TaCrCu6 (P21/m)

The starting structure is that of TaNi3 (P21/m), with the Ta on one of its sites replaced by Cr, and Ni replaced by Cu.

VASP relaxed the atoms and the lattice in PBE, with PBE PAW potentials (Cr_pv, Cu, Ta_pv), a 520 eV cutoff, Gaussian smearing of 0.1 eV and 6×5×3 k-points along the computed cell's own vectors. The spins are collinear and spin–orbit coupling is left out, so no moment has an orbital part. An atom's moment is the part within a sphere round it, so the atoms' moments needn't add up to the cell's. In a test, such moments on V to Ni lay typically 0.2 to 0.4 μB from measured ordered moments. In a test, a search of spin orders like the one below ended with antiparallel spins for three in four known antiferromagnets, and with parallel ones for seven in eight ferromagnets.

Computing times, on virtual CPUs of a shared server
Method | k-points | Work | Runs | Total CPU time
PBE (VASP) | 6×5×3 | 1 cell of 16 atoms, relaxed | 9 | 3.6 h
A total includes any relaxation, mostly from another method's geometry, and further runs for band edges, spin states, other properties or references, whose cells and meshes can differ.

The PBE formation energy is against the pure elements, each relaxed by the same method, and has no fitted corrections. In a test on known compounds, such values lay typically 0.05 eV per atom from measured enthalpies, and over 0.18 in one case of ten.

The crystal is monoclinic (P21/m). Its 16-atom cell in fractional coordinates:
a, b, c = 4.468, 5.477, 8.609 Å; α, β, γ = 90°, 90.02°, 90°
Cr 0.337 0.75 0.6233
Cr 0.663 0.25 0.3767
Cu 0.1674 0.9969 0.8719
Cu 0.8307 0.0026 0.6227
Cu 0.683 0.75 0.8722
Cu 0.1693 0.5026 0.3773
Cu 0.6826 0.75 0.3753
Cu 0.1674 0.5031 0.8719
Cu 0.3174 0.25 0.6247
Cu 0.8326 0.0031 0.1281
Cu 0.8326 0.4969 0.1281
Cu 0.1693 0.9974 0.3773
Cu 0.317 0.25 0.1278
Cu 0.8307 0.4974 0.6227
Ta 0.3354 0.75 0.1235
Ta 0.6646 0.25 0.8765

Spin moments in μB, in the same order of atoms:
PBE: 3.21 −3.21 0.01 0.03 0.01 −0.03 −0.02 0.01 0.02 −0.01 −0.01 −0.03 −0.01 0.03 −0.03 0.03

Property | Method and value
Net spin moment of the 16-atom cell | PBE gives 0.00 μB
Formation energy | PBE gives 0.179 eV/atom
Volume | PBE gives 13.17 Å³ per atom

In PBE the state given has antiparallel spins that cancel, and no gap or one of under 0.1 eV. Its spins started with sizes of 3 μB on Cr. The crystal was first relaxed from a start with parallel spins, and one other pattern of signs was then tried at that geometry. That lay 8 meV per atom of Cr below the first state, so it was relaxed in its turn and is the one given. The first had parallel spins, with a net moment of 6.39 μB for this cell. So small a difference leaves the true order open. The relaxation kept the symmetry of the atoms and their starting spins. Any distortions of under 0.02 Å were then averaged out.

As the formation energy is positive, the crystal is unstable against its elements in this method.